Crystal record: Er2CoGa8 (P4/mmm)

The starting structure is Materials Project mp-985468.

VASP relaxed the atoms and the lattice in PBE, with PBE PAW potentials (Co, Ga_d, Er_3), a 520 eV cutoff, Gaussian smearing of 0.1 eV and 6×6×3 k-points along the computed cell's own vectors. The spins are collinear and spin–orbit coupling is left out, so no moment has an orbital part. An atom's moment is the part within a sphere round it, so the atoms' moments needn't add up to the cell's.

Computing times, on virtual CPUs of a shared Intel Xeon server
Method | k-points | Work | Runs | Total CPU time
PBE (VASP) | 6×6×3 | 1 cell of 11 atoms, relaxed | 7 | 6.3 h
A total includes any relaxation, mostly from another method's geometry, and further runs for band edges, spin states, other properties or references, whose cells and meshes can differ.

The 4f electrons of Er are frozen in the core, as in Er³⁺, so no computed moment includes theirs. By Hund's rules the free ion has 9 μB, from spin and orbit together, and a crystal's field can lower that. The PBE formation energy is against the pure elements, each relaxed by the same method, and has no fitted corrections. In a test on known compounds, such values lay typically 0.05 eV per atom from measured enthalpies, and over 0.18 in one case of ten. It doesn't show whether the crystal is stable against other compounds.

Net spin moment of the 11-atom cell, without the 4f electrons of Er: PBE gives 0.00 μB
Formation energy: PBE gives −0.477 eV/atom
Volume: PBE gives 17.95 Å³ per atom

In PBE the state given has no atom with a moment of 0.1 μB or more, and no gap or one of under 0.1 eV. Its spins started with sizes of 2.5 μB on Co. The crystal was first relaxed from a start with parallel spins, and two other patterns of signs were then tried at that geometry. Both ended with much the same moments as the first. An order that wasn't tried may lie lower. The relaxation kept the symmetry of the atoms and their starting spins. Any distortions of under 0.02 Å were then averaged out.

The crystal is tetragonal, P4/mmm (No. 123), with a = 4.222 Å, c = 11.075 Å. These and the sites are of the conventional cell, and the computed one has 11 atoms.

Element | Site | Position | Spin moment in PBE, without the 4f electrons of Er (μB)
Co | 1c | 1/2, 1/2, 0 | 0.00
Ga | 4i | 0, 1/2, 0.1165 | 0.00
Ga | 2g | 0, 0, 0.3066 | 0.00
Ga | 2e | 0, 1/2, 1/2 | 0.00
Er | 2h | 1/2, 1/2, 0.3055 | 0.00

The measured lattice constant a is 4.20195 Å at 0 K (Johnson et al., 2010; one of 2 reports), while PBE gives 4.222 Å. The measured lattice constant c is 10.9438 Å at 0 K (Johnson et al., 2010; one of 2 reports), while PBE gives 11.075 Å. The measured ordered moment of Er is 4.71 μB at 0 K (Johnson et al., 2010; it includes the orbital moment).